Relaxed structures: PdCu3

In PdCu3, every Cu atom was replaced by Fe, Cd or Au. Each began in the structure of PdCu3, and the atoms and the lattice relaxed within its symmetry.

PdCu3 (Pm-3m), relaxed in PBE (GPAW):
{"group": "Pm-3m", "cell": {"a": 3.729}, "sites": [["Cu", "3c", 0, 0.5, 0.5], ["Pd", "1a", 0, 0, 0]]}

PdCu3 (Pm-3m), relaxed in r2SCAN+rVV10 (VASP):
{"group": "Pm-3m", "cell": {"a": 3.666}, "sites": [["Cu", "3c", 0, 0.5, 0.5], ["Pd", "1a", 0, 0, 0]]}

PdFe3 (Pm-3m), spin-polarized, relaxed in PBE (GPAW):
{"group": "Pm-3m", "cell": {"a": 3.739}, "sites": [["Fe", "3c", 0, 0.5, 0.5], ["Pd", "1a", 0, 0, 0]]}

PdFe3 (Pm-3m), spin-polarized, relaxed in r2SCAN+rVV10 (VASP):
{"group": "Pm-3m", "cell": {"a": 3.721}, "sites": [["Fe", "3c", 0, 0.5, 0.5], ["Pd", "1a", 0, 0, 0]]}

PdCd3 (Pm-3m), relaxed in PBE (GPAW):
{"group": "Pm-3m", "cell": {"a": 4.242}, "sites": [["Cd", "3c", 0, 0.5, 0.5], ["Pd", "1a", 0, 0, 0]]}

PdCd3 (Pm-3m), relaxed in r2SCAN+rVV10 (VASP):
{"group": "Pm-3m", "cell": {"a": 4.189}, "sites": [["Cd", "3c", 0, 0.5, 0.5], ["Pd", "1a", 0, 0, 0]]}

PdAu3 (Pm-3m), relaxed in r2SCAN+rVV10 (VASP):
{"group": "Pm-3m", "cell": {"a": 4.055}, "sites": [["Au", "3c", 0, 0.5, 0.5], ["Pd", "1a", 0, 0, 0]]}

PdAu3 (Pm-3m), relaxed in LDA (SIESTA):
{"group": "Pm-3m", "cell": {"a": 4.006}, "sites": [["Au", "3c", 0, 0.5, 0.5], ["Pd", "1a", 0, 0, 0]]}
